Relaxed structures: Co

Biaxial strain was applied to pure Co in the (001) plane. Positive strain is tensile. The atoms and the rest of the lattice relaxed, so that the only stress is the imposed one.

Co (Fm-3m), -2.4% biaxial strain in the (001) plane, spin-polarized, relaxed in PBE (GPAW):
{"group": "I4/mmm", "cell": {"a": 2.435, "c": 3.627}, "sites": [["Co", "2a", 0, 0, 0]]}

Co (Fm-3m), -1.2% biaxial strain in the (001) plane, spin-polarized, relaxed in PBE (GPAW):
{"group": "I4/mmm", "cell": {"a": 2.465, "c": 3.578}, "sites": [["Co", "2a", 0, 0, 0]]}

Co (Fm-3m), +1.2% biaxial strain in the (001) plane, spin-polarized, relaxed in PBE (GPAW):
{"group": "I4/mmm", "cell": {"a": 2.525, "c": 3.477}, "sites": [["Co", "2a", 0, 0, 0]]}

Co (Fm-3m), +2.4% biaxial strain in the (001) plane, spin-polarized, relaxed in PBE (GPAW):
{"group": "I4/mmm", "cell": {"a": 2.555, "c": 3.422}, "sites": [["Co", "2a", 0, 0, 0]]}

Co (Fm-3m), +2.4% biaxial strain in the (001) plane, other dimensions held, spin-polarized, relaxed in PBE (GPAW):
{"group": "I4/mmm", "cell": {"a": 2.555, "c": 3.528}, "sites": [["Co", "2a", 0, 0, 0]]}
